Relaxed structures: Mo4S7Te

In Mo4S7Te, one Mo atom in 12 (site 4 of 4) was replaced by Fe, In or Re. All runs used one cell of 36 atoms, in which the atoms and the lattice relaxed.

Fe substituting for Mo (site 4 of 4) in Mo4S7Te (P3m1), 1 in 12, spin-polarized, relaxed in r2SCAN+D3(BJ):
{"group": "P31m", "cell": {"a": 5.541, "c": 25.201}, "sites": [["Fe", "1a", 0, 0, 0.8592], ["Mo", "1a", 0, 0, 0.3773], ["Mo", "2b", "1/3", "2/3", 0.3773], ["Mo", "2b", "1/3", "2/3", 0.8612], ["Mo", "3c", 0, 0.6666, 0.1334], ["Mo", "3c", 0, 0.6666, 0.6213], ["S", "1a", 0, 0, 0.0721], ["S", "1a", 0, 0, 0.1947], ["S", "1a", 0, 0, 0.56], ["S", "1a", 0, 0, 0.6825], ["S", "2b", "1/3", "2/3", 0.072], ["S", "2b", "1/3", "2/3", 0.1947], ["S", "2b", "1/3", "2/3", 0.56], ["S", "2b", "1/3", "2/3", 0.6826], ["S", "3c", 0, 0.6667, 0.4386], ["S", "3c", 0, 0.6667, 0.3161], ["S", "3c", 0, 0.6727, 0.8031], ["Te", "3c", 0, 0.6712, 0.9404]]}

Fe substituting for Mo (site 4 of 4) in Mo4S7Te (P3m1), 1 in 12, spin-polarized, relaxed in rVV10 (doubtful):
{"group": "P31m", "cell": {"a": 5.616, "c": 25.346}, "sites": [["Fe", "1a", 0, 0, 0.8596], ["Mo", "1a", 0, 0, 0.3773], ["Mo", "2b", "1/3", "2/3", 0.3773], ["Mo", "2b", "1/3", "2/3", 0.8609], ["Mo", "3c", 0, 0.6666, 0.6213], ["Mo", "3c", 0, 0.6668, 0.1332], ["S", "1a", 0, 0, 0.0714], ["S", "1a", 0, 0, 0.1952], ["S", "1a", 0, 0, 0.5594], ["S", "1a", 0, 0, 0.683], ["S", "2b", "1/3", "2/3", 0.0712], ["S", "2b", "1/3", "2/3", 0.1951], ["S", "2b", "1/3", "2/3", 0.5595], ["S", "2b", "1/3", "2/3", 0.6833], ["S", "3c", 0, 0.6667, 0.4391], ["S", "3c", 0, 0.6667, 0.3154], ["S", "3c", 0, 0.6819, 0.8036], ["Te", "3c", 0, 0.6792, 0.9405]]}

Fe substituting for Mo (site 4 of 4) in Mo4S7Te (P3m1), 1 in 12, spin-polarized, relaxed in r2SCAN+rVV10:
{"group": "P31m", "cell": {"a": 5.548, "c": 25.367}, "sites": [["Fe", "1a", 0, 0, 0.8595], ["Mo", "1a", 0, 0, 0.3772], ["Mo", "2b", "1/3", "2/3", 0.3772], ["Mo", "2b", "1/3", "2/3", 0.8616], ["Mo", "3c", 0, 0.6666, 0.1332], ["Mo", "3c", 0, 0.6666, 0.6213], ["S", "1a", 0, 0, 0.0723], ["S", "1a", 0, 0, 0.1942], ["S", "1a", 0, 0, 0.5603], ["S", "1a", 0, 0, 0.6821], ["S", "2b", "1/3", "2/3", 0.0722], ["S", "2b", "1/3", "2/3", 0.1942], ["S", "2b", "1/3", "2/3", 0.5603], ["S", "2b", "1/3", "2/3", 0.6823], ["S", "3c", 0, 0.6667, 0.4382], ["S", "3c", 0, 0.6667, 0.3163], ["S", "3c", 0, 0.6726, 0.8036], ["Te", "3c", 0, 0.6711, 0.9402]]}

In substituting for Mo (site 4 of 4) in Mo4S7Te (P3m1), 1 in 12, spin-polarized, relaxed in r2SCAN+D3(BJ):
{"group": "P31m", "cell": {"a": 5.567, "c": 25.483}, "sites": [["In", "1a", 0, 0, 0.843], ["Mo", "1a", 0, 0, 0.3777], ["Mo", "2b", "1/3", "2/3", 0.3777], ["Mo", "2b", "1/3", "2/3", 0.8637], ["Mo", "3c", 0, 0.6666, 0.1369], ["Mo", "3c", 0, 0.6669, 0.6185], ["S", "1a", 0, 0, 0.0763], ["S", "1a", 0, 0, 0.1973], ["S", "1a", 0, 0, 0.5582], ["S", "1a", 0, 0, 0.6792], ["S", "2b", "1/3", "2/3", 0.0765], ["S", "2b", "1/3", "2/3", 0.1974], ["S", "2b", "1/3", "2/3", 0.5581], ["S", "2b", "1/3", "2/3", 0.6789], ["S", "3c", 0, 0.6148, 0.7981], ["S", "3c", 0, 0.6667, 0.4382], ["S", "3c", 0, 0.6667, 0.3173], ["Te", "3c", 0, 0.6626, 0.9455]]}

In substituting for Mo (site 4 of 4) in Mo4S7Te (P3m1), 1 in 12, spin-polarized, relaxed in rVV10:
{"group": "P31m", "cell": {"a": 5.654, "c": 25.66}, "sites": [["In", "1a", 0, 0, 0.8421], ["Mo", "1a", 0, 0, 0.3778], ["Mo", "2b", "1/3", "2/3", 0.3778], ["Mo", "2b", "1/3", "2/3", 0.8633], ["Mo", "3c", 0, 0.6666, 0.1375], ["Mo", "3c", 0, 0.6669, 0.6181], ["S", "1a", 0, 0, 0.0765], ["S", "1a", 0, 0, 0.1983], ["S", "1a", 0, 0, 0.5573], ["S", "1a", 0, 0, 0.6793], ["S", "2b", "1/3", "2/3", 0.0767], ["S", "2b", "1/3", "2/3", 0.1984], ["S", "2b", "1/3", "2/3", 0.5573], ["S", "2b", "1/3", "2/3", 0.6789], ["S", "3c", 0, 0.6129, 0.7971], ["S", "3c", 0, 0.6667, 0.4387], ["S", "3c", 0, 0.6667, 0.317], ["Te", "3c", 0, 0.6616, 0.9462]]}

In substituting for Mo (site 4 of 4) in Mo4S7Te (P3m1), 1 in 12, spin-polarized, relaxed in r2SCAN+rVV10:
{"group": "P31m", "cell": {"a": 5.574, "c": 25.639}, "sites": [["In", "1a", 0, 0, 0.8435], ["Mo", "1a", 0, 0, 0.3777], ["Mo", "2b", "1/3", "2/3", 0.3777], ["Mo", "2b", "1/3", "2/3", 0.8639], ["Mo", "3c", 0, 0.6666, 0.1367], ["Mo", "3c", 0, 0.6669, 0.6186], ["S", "1a", 0, 0, 0.0765], ["S", "1a", 0, 0, 0.1968], ["S", "1a", 0, 0, 0.5585], ["S", "1a", 0, 0, 0.679], ["S", "2b", "1/3", "2/3", 0.0766], ["S", "2b", "1/3", "2/3", 0.1969], ["S", "2b", "1/3", "2/3", 0.5585], ["S", "2b", "1/3", "2/3", 0.6786], ["S", "3c", 0, 0.6149, 0.7987], ["S", "3c", 0, 0.6667, 0.4378], ["S", "3c", 0, 0.6667, 0.3176], ["Te", "3c", 0, 0.6624, 0.9452]]}

Re substituting for Mo (site 4 of 4) in Mo4S7Te (P3m1), 1 in 12, relaxed in r2SCAN+D3(BJ):
{"group": "P31m", "cell": {"a": 5.544, "c": 25.162}, "sites": [["Mo", "1a", 0, 0, 0.3766], ["Mo", "2b", "1/3", "2/3", 0.3766], ["Mo", "2b", "1/3", "2/3", 0.8635], ["Mo", "3c", 0, 0.6667, 0.6209], ["Mo", "3c", 0, 0.667, 0.1325], ["Re", "1a", 0, 0, 0.8634], ["S", "1a", 0, 0, 0.0713], ["S", "1a", 0, 0, 0.1939], ["S", "1a", 0, 0, 0.5596], ["S", "1a", 0, 0, 0.6822], ["S", "2b", "1/3", "2/3", 0.0711], ["S", "2b", "1/3", "2/3", 0.1938], ["S", "2b", "1/3", "2/3", 0.5596], ["S", "2b", "1/3", "2/3", 0.6823], ["S", "3c", 0, 0.6667, 0.3153], ["S", "3c", 0, 0.6667, 0.438], ["S", "3c", 0, 0.6708, 0.8038], ["Te", "3c", 0, 0.6702, 0.9426]]}

Re substituting for Mo (site 4 of 4) in Mo4S7Te (P3m1), 1 in 12, relaxed in rVV10:
{"group": "P31m", "cell": {"a": 5.629, "c": 25.343}, "sites": [["Mo", "1a", 0, 0, 0.3768], ["Mo", "2b", "1/3", "2/3", 0.3768], ["Mo", "2b", "1/3", "2/3", 0.8629], ["Mo", "3c", 0, 0.6667, 0.6206], ["Mo", "3c", 0, 0.6671, 0.1331], ["Re", "1a", 0, 0, 0.8628], ["S", "1a", 0, 0, 0.0713], ["S", "1a", 0, 0, 0.1949], ["S", "1a", 0, 0, 0.5588], ["S", "1a", 0, 0, 0.6824], ["S", "2b", "1/3", "2/3", 0.0711], ["S", "2b", "1/3", "2/3", 0.1948], ["S", "2b", "1/3", "2/3", 0.5589], ["S", "2b", "1/3", "2/3", 0.6825], ["S", "3c", 0, 0.6667, 0.315], ["S", "3c", 0, 0.6667, 0.4386], ["S", "3c", 0, 0.6705, 0.8027], ["Te", "3c", 0, 0.6694, 0.943]]}

Re substituting for Mo (site 4 of 4) in Mo4S7Te (P3m1), 1 in 12, relaxed in r2SCAN+rVV10:
{"group": "P31m", "cell": {"a": 5.551, "c": 25.333}, "sites": [["Mo", "1a", 0, 0, 0.3766], ["Mo", "2b", "1/3", "2/3", 0.3766], ["Mo", "2b", "1/3", "2/3", 0.8636], ["Mo", "3c", 0, 0.6667, 0.6209], ["Mo", "3c", 0, 0.667, 0.1324], ["Re", "1a", 0, 0, 0.8635], ["S", "1a", 0, 0, 0.0715], ["S", "1a", 0, 0, 0.1935], ["S", "1a", 0, 0, 0.5599], ["S", "1a", 0, 0, 0.6819], ["S", "2b", "1/3", "2/3", 0.0713], ["S", "2b", "1/3", "2/3", 0.1934], ["S", "2b", "1/3", "2/3", 0.5599], ["S", "2b", "1/3", "2/3", 0.682], ["S", "3c", 0, 0.6667, 0.3156], ["S", "3c", 0, 0.6667, 0.4376], ["S", "3c", 0, 0.6709, 0.8043], ["Te", "3c", 0, 0.6702, 0.9423]]}
